CdHg5Sb4 (P-42m)

CdHg5Sb4 was derived from CdZn5P4 (P-42m; itself made from Zn3P2 by substitution) by replacing P by Sb, then replacing Zn by Hg.

The geometry is from PBEsol (VASP, 450 eV cutoff) under symmetry constraints.

Computing times, on virtual CPUs of a shared server
Method | k-points | One run
PBEsol (VASP) | 5×5×5 | 3.9 min on 1 CPU
revTPSS (VASP) | 5×5×5 | 14 min on 8 CPUs
HSE06 (VASP) | 3×3×3 | 14 min on 16 CPUs
One run is the wall time to compute the 10-atom cell from scratch, at fixed geometry with those k-points, plus any analysis of its bands, orbitals and charges, which differs between methods.

A machine-learned potential finds that this structure, once disturbed, distorts and gains at least 79 meV per atom. The density of states is a broadened average over interpolated bands, and can be 20% or more from the value at the Fermi level itself.

The crystal is tetragonal (P-42m). Its primitive cell in JSON:
{"lattice_angstrom": [[6.7527, 0.0, 0.0], [0.0, 6.7527, 0.0], [0.0, 0.0, 6.7449]], "species": ["Sb", "Sb", "Sb", "Sb", "Hg", "Hg", "Hg", "Hg", "Hg", "Cd"], "fractional": [[0.2519, 0.7481, 0.7491], [0.7481, 0.7481, 0.2509], [0.7481, 0.2519, 0.7491], [0.2519, 0.2519, 0.2509], [0.5, 0.0, 0.5], [0.0, 0.5, 0.0], [0.0, 0.0, 0.5], [0.5, 0.0, 0.0], [0.0, 0.5, 0.5], [0.5, 0.5, 0.0]]}

Formation energy (eV/atom): PBEsol gives 0.204
Volume per atom (Å³): PBEsol gives 30.76
Density of states at E_F (states/eV per atom): PBEsol gives 0.41

It has no band gap in PBEsol. With 7×7×7 k-points in place of 5×5×5, PBEsol gives a density of states at E_F of 0.47 states/eV per atom. The machine-learned potential SevenNet-0 has no result, as it relaxes the crystal to another structure.

In PBEsol it is unstable against its elements.